Relaxed structures: HfN

In HfN, one N atom in 24 was replaced by C, O or Se. All runs used one cell of 48 atoms, in which the atoms and the lattice relaxed.

C substituting for N in HfN (P63/mmc), 1 in 24, relaxed in r2SCAN:
{"group": "R-3", "cell": {"a": 10.908, "c": 16.285}, "sites": [["C", "3a", 0, 0, 0], ["Hf", "18f", 0.0001, 0.8337, 0.7501], ["Hf", "18f", 0.0002, 0.8331, 0.0821], ["Hf", "18f", 0.0002, 0.1665, 0.5835], ["Hf", "18f", 0.0003, 0.6661, 0.9167], ["N", "3b", 0, 0, 0.5], ["N", "6c", 0, 0, 0.168], ["N", "6c", 0, 0, 0.3337], ["N", "9d", 0, 0.5, 0.5], ["N", "9e", 0, 0.5, 0], ["N", "18f", 0.0005, 0.5011, 0.1665], ["N", "18f", 0.0014, 0.501, 0.3333]]}

C substituting for N in HfN (P63/mmc), 1 in 24, relaxed in PBEsol:
{"group": "R-3", "cell": {"a": 10.847, "c": 16.188}, "sites": [["C", "3a", 0, 0, 0], ["Hf", "18f", 0, 0.8337, 0.7502], ["Hf", "18f", 0.0002, 0.1665, 0.5835], ["Hf", "18f", 0.0002, 0.833, 0.0823], ["Hf", "18f", 0.0003, 0.6663, 0.9167], ["N", "3b", 0, 0, 0.5], ["N", "6c", 0, 0, 0.1678], ["N", "6c", 0, 0, 0.3336], ["N", "9d", 0, 0.5, 0.5], ["N", "9e", 0, 0.5, 0], ["N", "18f", 0.0006, 0.5011, 0.1665], ["N", "18f", 0.0014, 0.5009, 0.3333]]}

O substituting for N in HfN (P63/mmc), 1 in 24, relaxed in r2SCAN:
{"group": "R-3", "cell": {"a": 10.882, "c": 16.314}, "sites": [["Hf", "18f", 0.0001, 0.1692, 0.9142], ["Hf", "18f", 0.0004, 0.167, 0.2502], ["Hf", "18f", 0.0006, 0.3326, 0.0828], ["Hf", "18f", 0.0007, 0.8336, 0.4168], ["N", "3b", 0, 0, 0.5], ["N", "6c", 0, 0, 0.1651], ["N", "6c", 0, 0, 0.3331], ["N", "9d", 0, 0.5, 0.5], ["N", "9e", 0, 0.5, 0], ["N", "18f", 0.0001, 0.4993, 0.1665], ["N", "18f", 0.0015, 0.501, 0.6667], ["O", "3a", 0, 0, 0]]}

O substituting for N in HfN (P63/mmc), 1 in 24, relaxed in PBEsol:
{"group": "R-3", "cell": {"a": 10.828, "c": 16.2}, "sites": [["Hf", "18f", 0.0002, 0.169, 0.9144], ["Hf", "18f", 0.0003, 0.1669, 0.2502], ["Hf", "18f", 0.0005, 0.3327, 0.0829], ["Hf", "18f", 0.0006, 0.8336, 0.4167], ["N", "3b", 0, 0, 0.5], ["N", "6c", 0, 0, 0.1651], ["N", "6c", 0, 0, 0.3332], ["N", "9d", 0, 0.5, 0.5], ["N", "9e", 0, 0.5, 0], ["N", "18f", 0.0001, 0.4993, 0.1665], ["N", "18f", 0.0014, 0.501, 0.6667], ["O", "3a", 0, 0, 0]]}

Se substituting for N in HfN (P63/mmc), 1 in 24, relaxed in r2SCAN:
{"group": "R-3", "cell": {"a": 10.977, "c": 16.493}, "sites": [["Hf", "18f", 0.0001, 0.3347, 0.7479], ["Hf", "18f", 0.0005, 0.8205, 0.0921], ["Hf", "18f", 0.0016, 0.1663, 0.2512], ["Hf", "18f", 0.0019, 0.8352, 0.4173], ["N", "3b", 0, 0, 0.5], ["N", "6c", 0, 0, 0.1708], ["N", "6c", 0, 0, 0.3347], ["N", "9d", 0, 0.5, 0.5], ["N", "9e", 0, 0.5, 0], ["N", "18f", 0.0014, 0.5004, 0.333], ["N", "18f", 0.0033, 0.5013, 0.1654], ["Se", "3a", 0, 0, 0]]}

Se substituting for N in HfN (P63/mmc), 1 in 24, relaxed in PBEsol:
{"group": "R-3", "cell": {"a": 10.919, "c": 16.375}, "sites": [["Hf", "18f", 0.0002, 0.3348, 0.7481], ["Hf", "18f", 0.0006, 0.8208, 0.0919], ["Hf", "18f", 0.0016, 0.1663, 0.2511], ["Hf", "18f", 0.0017, 0.8353, 0.4172], ["N", "3b", 0, 0, 0.5], ["N", "6c", 0, 0, 0.1703], ["N", "6c", 0, 0, 0.3345], ["N", "9d", 0, 0.5, 0.5], ["N", "9e", 0, 0.5, 0], ["N", "18f", 0.0014, 0.5004, 0.3331], ["N", "18f", 0.0035, 0.5016, 0.1653], ["Se", "3a", 0, 0, 0]]}
